Relaxed structures: Al2Te5

Sheets with different numbers of layers were taken from layered Al2Te5, stacked as in the bulk. Each sheet stands free in vacuum, and its atoms and in-plane lattice relaxed.

Al2Te5 (C2/m), relaxed in HSE06+D3 (VASP):
{"group": "C2/m", "cell": {"a": 13.951, "b": 4.143, "c": 10.026, "beta": 127.29}, "sites": [["Al", "4i", 0.129, 0.5, 0.4013], ["Te", "2a", 0, 0, 0], ["Te", "4i", 0.0842, 0.5, 0.8764], ["Te", "4i", 0.1827, 0, 0.6045]]}

A sheet of Al2Te5 (C2/m), 1 layer, relaxed in HSE06+D3 (VASP):
7
Lattice="8.3104 0.034 0 -1.0467 4.0037 0 0 0 17.1772" pbc="T T F"
Te 7.041 1.841 6.561
Te 2.746 2.857 6.929
Al 4.774 1.248 7.597
Te 0 0 8.589
Al 2.489 2.789 9.58
Te 4.517 1.181 10.249
Te 0.223 2.197 10.617

A sheet of Al2Te5 (C2/m), 1 layer, relaxed in rVV10 (our DFT code):
7
Lattice="8.3527 -0.0003 0 -1.0689 4.0885 0 0 0 17.1772" pbc="T T F"
Te 7.076 1.85 6.496
Te 2.7 2.89 6.926
Al 4.773 1.248 7.544
Te 0 0 8.589
Al 2.511 2.841 9.633
Te 4.584 1.198 10.251
Te 0.208 2.238 10.681

A sheet of Al2Te5 (C2/m), 1 layer, relaxed in r2SCAN+D3(BJ) (our DFT code):
7
Lattice="8.2956 0.0184 0 -1.0525 4.0257 0 0 0 17.1772" pbc="T T F"
Te 7.018 1.835 6.54
Te 2.727 2.863 6.929
Al 4.755 1.243 7.591
Te 0 0 8.589
Al 2.488 2.801 9.587
Te 4.516 1.181 10.248
Te 0.225 2.209 10.637

A sheet of Al2Te5 (C2/m), 2 layers, relaxed in HSE06+D3 (VASP):
14
Lattice="8.3076 0.0321 0 -1.0473 4.0058 0 0 0 23.9394" pbc="T T F"
Te 7.052 1.844 6.46
Te 2.754 2.86 6.816
Al 4.781 1.25 7.484
Te 0.013 0.003 8.487
Al 2.501 2.794 9.468
Te 4.53 1.184 10.136
Te 0.235 2.201 10.51
Te 5.768 3.648 13.429
Te 2.521 0.659 13.803
Al 3.503 3.056 14.472
Te 7.039 1.84 15.453
Al 2.27 0.593 16.455
Te 3.25 2.989 17.123
Te -0.001 0 17.48

A sheet of Al2Te5 (C2/m), 2 layers, relaxed in rVV10 (our DFT code):
14
Lattice="8.3645 -0.0032 0 -1.0718 4.0997 0 0 0 23.9394" pbc="T T F"
Te 7.098 1.856 6.498
Te 2.713 2.899 6.908
Al 4.786 1.251 7.526
Te 0.012 0.003 8.589
Al 2.519 2.849 9.613
Te 4.596 1.201 10.236
Te 0.217 2.247 10.68
Te 5.803 3.707 13.259
Te 2.496 0.653 13.703
Al 3.5 3.105 14.326
Te 7.08 1.851 15.35
Al 2.306 0.603 16.413
Te 3.307 3.055 17.031
Te 7.286 4.095 17.442

A sheet of Al2Te5 (C2/m), 2 layers, relaxed in r2SCAN+D3(BJ) (our DFT code):
14
Lattice="8.2876 0.0146 0 -1.0533 4.0289 0 0 0 23.9394" pbc="T T F"
Te 7.026 1.837 6.514
Te 2.728 2.865 6.892
Al 4.757 1.244 7.548
Te 0.012 0.003 8.564
Al 2.497 2.805 9.55
Te 4.529 1.184 10.205
Te 0.234 2.213 10.609
Te 5.743 3.654 13.33
Te 2.501 0.654 13.734
Al 3.48 3.062 14.39
Te 7.018 1.835 15.376
Al 2.274 0.594 16.392
Te 3.249 3.002 17.047
Te 0.004 0.001 17.426

A sheet of Al2Te5 (C2/m), 3 layers, relaxed in HSE06+D3 (VASP):
21
Lattice="8.3101 0.0327 0 -1.0473 4.006 0 0 0 30.7016" pbc="T T F"
Te 7.058 1.845 6.368
Te 2.762 2.862 6.727
Al 4.789 1.252 7.395
Te 0.019 0.005 8.394
Al 2.508 2.796 9.378
Te 4.538 1.186 10.046
Te 0.242 2.203 10.417
Te 5.782 3.652 13.329
Te 2.529 0.661 13.692
Al 3.512 3.058 14.358
Te 7.053 1.844 15.351
Al 2.285 0.597 16.344
Te 3.268 2.994 17.01
Te 0.015 0.004 17.373
Te 5.554 1.452 20.284
Te 1.259 2.469 20.655
Al 3.288 0.86 21.324
Te 5.778 3.65 22.307
Al 1.008 2.403 23.307
Te 3.035 0.793 23.975
Te 7.048 1.843 24.334

A sheet of Al2Te5 (C2/m), 3 layers, relaxed in rVV10 (our DFT code):
21
Lattice="8.3737 -0.003 0 -1.0729 4.1038 0 0 0 30.7016" pbc="T T F"
Te 7.104 1.857 6.512
Te 2.716 2.902 6.919
Al 4.789 1.252 7.537
Te 0.011 0.003 8.601
Al 2.523 2.852 9.624
Te 4.599 1.202 10.246
Te 0.219 2.249 10.689
Te 5.821 3.714 13.26
Te 2.504 0.655 13.687
Al 3.51 3.11 14.308
Te 7.099 1.856 15.351
Al 2.315 0.605 16.394
Te 3.321 3.06 17.015
Te 0.004 0.001 17.442
Te 5.606 1.466 20.012
Te 1.226 2.513 20.456
Al 3.302 0.863 21.078
Te 5.814 3.712 22.1
Al 1.036 2.463 23.165
Te 3.109 0.813 23.783
Te 7.095 1.855 24.19

A sheet of Al2Te5 (C2/m), 3 layers, relaxed in r2SCAN+D3(BJ) (our DFT code):
21
Lattice="8.293 0.0153 0 -1.0537 4.0303 0 0 0 30.7016" pbc="T T F"
Te 7.03 1.838 6.513
Te 2.729 2.866 6.89
Al 4.759 1.244 7.543
Te 0.013 0.004 8.561
Al 2.501 2.807 9.547
Te 4.535 1.186 10.201
Te 0.237 2.215 10.605
Te 5.757 3.658 13.306
Te 2.505 0.655 13.699
Al 3.487 3.064 14.345
Te 7.035 1.839 15.351
Al 2.29 0.599 16.356
Te 3.272 3.008 17.003
Te 0.019 0.005 17.395
Te 5.54 1.448 20.097
Te 1.242 2.478 20.501
Al 3.276 0.856 21.154
Te 5.764 3.66 22.14
Al 1.018 2.419 23.159
Te 3.048 0.797 23.812
Te 7.04 1.841 24.188
